Relaxed structures: KCdSbCl6

Biaxial strain was applied to KCdSbCl6 in the (0001) plane. Positive strain is tensile. Indices refer to the conventional cell of the ordered crystal (P312). The atoms and the rest of the lattice relaxed, so that the only stress is the imposed one.

KCdSbCl6 (P312), relaxed in optPBE-vdW (VASP):
{"group": "P312", "cell": {"a": 6.971, "c": 6.582}, "sites": [["Cd", "1d", "1/3", "2/3", 0.5], ["Cl", "6l", 0.0021, 0.3709, 0.2669], ["K", "1a", 0, 0, 0], ["Sb", "1f", "2/3", "1/3", 0.5]]}

KCdSbCl6 (P312), relaxed in HISS+SOC (our DFT code):
{"group": "P312", "cell": {"a": 6.88, "c": 6.887}, "sites": [["Cd", "1d", "1/3", "2/3", 0.5], ["Cl", "6l", 0.0023, 0.3689, 0.2834], ["K", "1a", 0, 0, 0], ["Sb", "1f", "2/3", "1/3", 0.5]]}

KCdSbCl6 (P312), -1% biaxial strain in the (0001) plane, relaxed in r2SCAN (our DFT code):
{"group": "P312", "cell": {"a": 6.816, "c": 6.901}, "sites": [["Cd", "1d", "1/3", "2/3", 0.5], ["Cl", "6l", 0.0035, 0.3668, 0.2794], ["K", "1a", 0, 0, 0], ["Sb", "1f", "2/3", "1/3", 0.5]]}

KCdSbCl6 (P312), -1% biaxial strain in the (0001) plane, relaxed in PBEsol (our DFT code):
{"group": "P312", "cell": {"a": 6.765, "c": 6.91}, "sites": [["Cd", "1d", "1/3", "2/3", 0.5], ["Cl", "6l", 0.0044, 0.368, 0.2804], ["K", "1a", 0, 0, 0], ["Sb", "1f", "2/3", "1/3", 0.5]]}

KCdSbCl6 (P312), -1% biaxial strain in the (0001) plane, relaxed in optPBE-vdW (VASP):
{"group": "P312", "cell": {"a": 6.9, "c": 6.681}, "sites": [["Cd", "1d", "1/3", "2/3", 0.5], ["Cl", "6l", 0.0023, 0.3695, 0.268], ["K", "1a", 0, 0, 0], ["Sb", "1f", "2/3", "1/3", 0.5]]}

KCdSbCl6 (P312), -1% biaxial strain in the (0001) plane, relaxed in HSE06 (our DFT code):
{"group": "P312", "cell": {"a": 6.846, "c": 7.02}, "sites": [["Cd", "1d", "1/3", "2/3", 0.5], ["Cl", "6l", 0.0022, 0.3674, 0.2843], ["K", "1a", 0, 0, 0], ["Sb", "1f", "2/3", "1/3", 0.5]]}

KCdSbCl6 (P312), -1% biaxial strain in the (0001) plane, relaxed in HISS+SOC (our DFT code):
{"group": "P312", "cell": {"a": 6.811, "c": 6.99}, "sites": [["Cd", "1d", "1/3", "2/3", 0.5], ["Cl", "6l", 0.0025, 0.3665, 0.2849], ["K", "1a", 0, 0, 0], ["Sb", "1f", "2/3", "1/3", 0.5]]}

KCdSbCl6 (P312), -2% biaxial strain in the (0001) plane, relaxed in r2SCAN (our DFT code):
{"group": "P312", "cell": {"a": 6.747, "c": 7.02}, "sites": [["Cd", "1d", "1/3", "2/3", 0.5], ["Cl", "6l", 0.0037, 0.3638, 0.2816], ["K", "1a", 0, 0, 0], ["Sb", "1f", "2/3", "1/3", 0.5]]}

KCdSbCl6 (P312), -2% biaxial strain in the (0001) plane, relaxed in PBEsol (our DFT code):
{"group": "P312", "cell": {"a": 6.697, "c": 7.026}, "sites": [["Cd", "1d", "1/3", "2/3", 0.5], ["Cl", "6l", 0.0046, 0.3648, 0.2825], ["K", "1a", 0, 0, 0], ["Sb", "1f", "2/3", "1/3", 0.5]]}

KCdSbCl6 (P312), -2% biaxial strain in the (0001) plane, relaxed in optPBE-vdW (VASP):
{"group": "P312", "cell": {"a": 6.831, "c": 6.787}, "sites": [["Cd", "1d", "1/3", "2/3", 0.5], ["Cl", "6l", 0.0025, 0.3677, 0.2695], ["K", "1a", 0, 0, 0], ["Sb", "1f", "2/3", "1/3", 0.5]]}

KCdSbCl6 (P312), -2% biaxial strain in the (0001) plane, relaxed in HSE06 (our DFT code):
{"group": "P312", "cell": {"a": 6.777, "c": 7.123}, "sites": [["Cd", "1d", "1/3", "2/3", 0.5], ["Cl", "6l", 0.0024, 0.3648, 0.2857], ["K", "1a", 0, 0, 0], ["Sb", "1f", "2/3", "1/3", 0.5]]}

KCdSbCl6 (P312), -2% biaxial strain in the (0001) plane, relaxed in HISS+SOC (our DFT code):
{"group": "P312", "cell": {"a": 6.742, "c": 7.094}, "sites": [["Cd", "1d", "1/3", "2/3", 0.5], ["Cl", "6l", 0.0027, 0.3638, 0.2864], ["K", "1a", 0, 0, 0], ["Sb", "1f", "2/3", "1/3", 0.5]]}

KCdSbCl6 (P312), -3% biaxial strain in the (0001) plane, relaxed in r2SCAN (our DFT code):
{"group": "P312", "cell": {"a": 6.678, "c": 7.141}, "sites": [["Cd", "1d", "1/3", "2/3", 0.5], ["Cl", "6l", 0.0038, 0.3604, 0.2839], ["K", "1a", 0, 0, 0], ["Sb", "1f", "2/3", "1/3", 0.5]]}

KCdSbCl6 (P312), -3% biaxial strain in the (0001) plane, relaxed in PBEsol (our DFT code):
{"group": "P312", "cell": {"a": 6.629, "c": 7.143}, "sites": [["Cd", "1d", "1/3", "2/3", 0.5], ["Cl", "6l", 0.0047, 0.3614, 0.2847], ["K", "1a", 0, 0, 0], ["Sb", "1f", "2/3", "1/3", 0.5]]}

KCdSbCl6 (P312), -3% biaxial strain in the (0001) plane, relaxed in optPBE-vdW (VASP):
{"group": "P312", "cell": {"a": 6.761, "c": 6.902}, "sites": [["Cd", "1d", "1/3", "2/3", 0.5], ["Cl", "6l", 0.0027, 0.3652, 0.2716], ["K", "1a", 0, 0, 0], ["Sb", "1f", "2/3", "1/3", 0.5]]}

KCdSbCl6 (P312), -3% biaxial strain in the (0001) plane, relaxed in HSE06 (our DFT code):
{"group": "P312", "cell": {"a": 6.708, "c": 7.228}, "sites": [["Cd", "1d", "1/3", "2/3", 0.5], ["Cl", "6l", 0.0026, 0.362, 0.2873], ["K", "1a", 0, 0, 0], ["Sb", "1f", "2/3", "1/3", 0.5]]}

KCdSbCl6 (P312), -3% biaxial strain in the (0001) plane, relaxed in HISS+SOC (our DFT code):
{"group": "P312", "cell": {"a": 6.674, "c": 7.199}, "sites": [["Cd", "1d", "1/3", "2/3", 0.5], ["Cl", "6l", 0.0029, 0.3609, 0.288], ["K", "1a", 0, 0, 0], ["Sb", "1f", "2/3", "1/3", 0.5]]}

KCdSbCl6 (P312), -3% biaxial strain in the (0001) plane, other dimensions held, relaxed in r2SCAN (our DFT code):
{"group": "P312", "cell": {"a": 6.678, "c": 6.788}, "sites": [["Cd", "1d", "1/3", "2/3", 0.5], ["Cl", "6l", 0.0041, 0.3658, 0.2721], ["K", "1a", 0, 0, 0], ["Sb", "1f", "2/3", "1/3", 0.5]]}

KCdSbCl6 (P312), -3% biaxial strain in the (0001) plane, other dimensions held, relaxed in PBEsol (our DFT code):
{"group": "P312", "cell": {"a": 6.629, "c": 6.797}, "sites": [["Cd", "1d", "1/3", "2/3", 0.5], ["Cl", "6l", 0.005, 0.3668, 0.2729], ["K", "1a", 0, 0, 0], ["Sb", "1f", "2/3", "1/3", 0.5]]}

KCdSbCl6 (P312), -3% biaxial strain in the (0001) plane, other dimensions held, relaxed in optPBE-vdW (VASP):
{"group": "P312", "cell": {"a": 6.761, "c": 6.581}, "sites": [["Cd", "1d", "1/3", "2/3", 0.5], ["Cl", "6l", 0.0031, 0.3695, 0.2611], ["K", "1a", 0, 0, 0], ["Sb", "1f", "2/3", "1/3", 0.5]]}

KCdSbCl6 (P312), -3% biaxial strain in the (0001) plane, other dimensions held, relaxed in HSE06 (our DFT code):
{"group": "P312", "cell": {"a": 6.708, "c": 6.919}, "sites": [["Cd", "1d", "1/3", "2/3", 0.5], ["Cl", "6l", 0.0028, 0.3654, 0.2779], ["K", "1a", 0, 0, 0], ["Sb", "1f", "2/3", "1/3", 0.5]]}

KCdSbCl6 (P312), -3% biaxial strain in the (0001) plane, other dimensions held, relaxed in HISS+SOC (our DFT code):
{"group": "P312", "cell": {"a": 6.674, "c": 6.888}, "sites": [["Cd", "1d", "1/3", "2/3", 0.5], ["Cl", "6l", 0.0031, 0.3644, 0.2785], ["K", "1a", 0, 0, 0], ["Sb", "1f", "2/3", "1/3", 0.5]]}
